Relaxed structures: Ga14PbAs12Sb3

A second Pb atom was put on Ga sites at different distances from the first, in Pb-doped Ga5As4Sb. All runs used one cell of 30 atoms, in which the atoms and the lattice relaxed.

Ga14PbAs12Sb3 (Cm), relaxed in PBEsol (GPAW):
{"group": "Cm", "cell": {"a": 7.172, "b": 12.417, "c": 16.886, "beta": 98.13}, "sites": [["As", "2a", 0.182, 0, 0.5458], ["As", "2a", 0.2863, 0.5, 0.3593], ["As", "2a", 0.3507, 0, 0.148], ["As", "2a", 0.482, 0.5, 0.9556], ["As", "4b", 0.1811, 0.3324, 0.5457], ["As", "4b", 0.2838, 0.1665, 0.3502], ["As", "4b", 0.3985, 0.3176, 0.1482], ["As", "4b", 0.487, 0.1651, 0.9551], ["Ga", "2a", 0.0306, 0.5, 0.5903], ["Ga", "2a", 0.1361, 0, 0.3981], ["Ga", "2a", 0.329, 0, 0], ["Ga", "2a", 0.4343, 0.5, 0.8083], ["Ga", "4b", 0.0296, 0.1663, 0.5919], ["Ga", "4b", 0.1311, 0.3312, 0.3981], ["Ga", "4b", 0.2341, 0.1667, 0.2027], ["Ga", "4b", 0.3358, 0.3309, 0.0002], ["Ga", "4b", 0.4372, 0.1657, 0.8075], ["Pb", "2a", 0.2317, 0.5, 0.1966], ["Sb", "2a", 0.0836, 0.5, 0.748], ["Sb", "4b", 0.0835, 0.1664, 0.7504]]}

Ga13Pb2As12Sb3 (Cm), close pair, relaxed in PBEsol (GPAW):
{"group": "Cm", "cell": {"a": 7.267, "b": 12.54, "c": 16.948, "beta": 98.39}, "sites": [["As", "2a", 0.1822, 0, 0.5449], ["As", "2a", 0.2859, 0.5, 0.3612], ["As", "2a", 0.3505, 0, 0.1579], ["As", "2a", 0.4485, 0.5, 0.9524], ["As", "4b", 0.0064, 0.3182, 0.9505], ["As", "4b", 0.1815, 0.3327, 0.5471], ["As", "4b", 0.283, 0.1675, 0.3532], ["As", "4b", 0.3983, 0.3167, 0.1507], ["Ga", "2a", 0.0282, 0.5, 0.588], ["Ga", "2a", 0.1345, 0, 0.3977], ["Ga", "2a", 0.4286, 0.5, 0.8052], ["Ga", "4b", 0.0296, 0.1653, 0.5892], ["Ga", "4b", 0.1299, 0.3319, 0.3994], ["Ga", "4b", 0.2316, 0.1686, 0.2063], ["Ga", "4b", 0.3401, 0.3298, 0.0033], ["Ga", "4b", 0.4394, 0.1686, 0.8034], ["Pb", "2a", 0.232, 0.5, 0.1987], ["Pb", "2a", 0.3293, 0, 0.9949], ["Sb", "2a", 0.0801, 0.5, 0.7461], ["Sb", "4b", 0.0855, 0.1641, 0.7484]]}

Ga13Pb2As12Sb3 (Cm), far pair, spin-polarized, relaxed in PBEsol (GPAW):
{"group": "Cm", "cell": {"a": 7.233, "b": 12.542, "c": 17.005, "beta": 98.15}, "sites": [["As", "2a", 0.179, 0, 0.5441], ["As", "2a", 0.2852, 0.5, 0.3568], ["As", "2a", 0.3534, 0, 0.1513], ["As", "2a", 0.4849, 0.5, 0.9714], ["As", "4b", 0.1813, 0.3334, 0.543], ["As", "4b", 0.2827, 0.166, 0.351], ["As", "4b", 0.4004, 0.314, 0.1507], ["As", "4b", 0.4877, 0.1645, 0.9579], ["Ga", "2a", 0.0266, 0.5, 0.5837], ["Ga", "2a", 0.1321, 0, 0.3966], ["Ga", "2a", 0.333, 0, 0.0047], ["Ga", "4b", 0.0287, 0.1677, 0.5859], ["Ga", "4b", 0.1307, 0.3324, 0.3953], ["Ga", "4b", 0.2342, 0.1657, 0.2041], ["Ga", "4b", 0.3348, 0.328, 0.0044], ["Ga", "4b", 0.4387, 0.165, 0.8112], ["Pb", "2a", 0.2361, 0.5, 0.1945], ["Pb", "2a", 0.4356, 0.5, 0.8095], ["Sb", "2a", 0.0549, 0.5, 0.7415], ["Sb", "4b", 0.0954, 0.1807, 0.7444]]}

Ga5As4Sb (Cm), relaxed in PBEsol (GPAW):
{"group": "Cm", "cell": {"a": 7.06, "b": 4.097, "c": 16.875, "beta": 97.94}, "sites": [["As", "2a", 0.0509, 0.5, 0.6524], ["As", "2a", 0.1528, 0, 0.4572], ["As", "2a", 0.3481, 0, 0.0426], ["As", "2a", 0.4496, 0.5, 0.8476], ["Ga", "2a", 0.1, 0.5, 0.7999], ["Ga", "2a", 0.2014, 0, 0.6049], ["Ga", "2a", 0.3034, 0.5, 0.4098], ["Ga", "2a", 0.3945, 0, 0.1892], ["Ga", "2a", 0.4983, 0.5, 0.995], ["Sb", "2a", 0.251, 0.5, 0.2514]]}
